Relaxed structures: WMoSeTe3

In WMoSeTe3, one Se atom in 4 was replaced by P, As or Sb. All runs used one cell of 24 atoms, in which the atoms and the lattice relaxed.

WMoSeTe3 (P3m1), relaxed in rev-vdW-DF2 (VASP):
{"group": "P3m1", "cell": {"a": 3.477, "c": 13.808}, "sites": [["Mo", "1c", "2/3", "1/3", 0.2607], ["Se", "1b", "1/3", "2/3", 0.3768], ["Te", "1b", "1/3", "2/3", 0.1266], ["Te", "1c", "2/3", "1/3", 0.6115], ["Te", "1c", "2/3", "1/3", 0.879], ["W", "1b", "1/3", "2/3", 0.7454]]}

P substituting for Se in WMoSeTe3 (P3m1), 1 in 4, relaxed in rev-vdW-DF2 (VASP):
{"group": "P3m1", "cell": {"a": 6.964, "c": 13.602}, "sites": [["Mo", "1c", "2/3", "1/3", 0.7338], ["Mo", "3d", 0.1642, 0.3284, 0.7343], ["P", "1a", 0, 0, 0.6317], ["Se", "3d", 0.0011, 0.5006, 0.6185], ["Te", "1a", 0, 0, 0.8731], ["Te", "1c", "2/3", "1/3", 0.1226], ["Te", "1c", "2/3", "1/3", 0.3926], ["Te", "3d", 0.1658, 0.3316, 0.3933], ["Te", "3d", 0.1669, 0.3338, 0.1219], ["Te", "3d", 0.5007, 0.0014, 0.8704], ["W", "1a", 0, 0, 0.2571], ["W", "3d", 0.0008, 0.5004, 0.2579]]}

As substituting for Se in WMoSeTe3 (P3m1), 1 in 4, relaxed in rev-vdW-DF2 (VASP):
{"group": "P3m1", "cell": {"a": 6.977, "c": 13.599}, "sites": [["As", "1a", 0, 0, 0.6205], ["Mo", "1c", "2/3", "1/3", 0.735], ["Mo", "3d", 0.1668, 0.3336, 0.7356], ["Se", "3d", 0.0009, 0.5004, 0.6197], ["Te", "1a", 0, 0, 0.8709], ["Te", "1c", "2/3", "1/3", 0.1227], ["Te", "1c", "2/3", "1/3", 0.3926], ["Te", "3d", 0.1659, 0.3318, 0.3932], ["Te", "3d", 0.1668, 0.3336, 0.122], ["Te", "3d", 0.5008, 0.0016, 0.8719], ["W", "1a", 0, 0, 0.2573], ["W", "3d", 0.0009, 0.5004, 0.2579]]}

Sb substituting for Se in WMoSeTe3 (P3m1), 1 in 4, relaxed in rev-vdW-DF2 (VASP):
{"group": "P3m1", "cell": {"a": 7.002, "c": 13.669}, "sites": [["Mo", "1c", "2/3", "1/3", 0.7376], ["Mo", "3d", 0.1707, 0.3413, 0.7389], ["Sb", "1a", 0, 0, 0.6077], ["Se", "3d", 0.0006, 0.5003, 0.6228], ["Te", "1a", 0, 0, 0.8687], ["Te", "1c", "2/3", "1/3", 0.1221], ["Te", "1c", "2/3", "1/3", 0.391], ["Te", "3d", 0.1664, 0.3328, 0.3905], ["Te", "3d", 0.1666, 0.3332, 0.1219], ["Te", "3d", 0.5012, 0.0025, 0.8747], ["W", "1a", 0, 0, 0.2565], ["W", "3d", 0.5001, 0.0003, 0.2566]]}
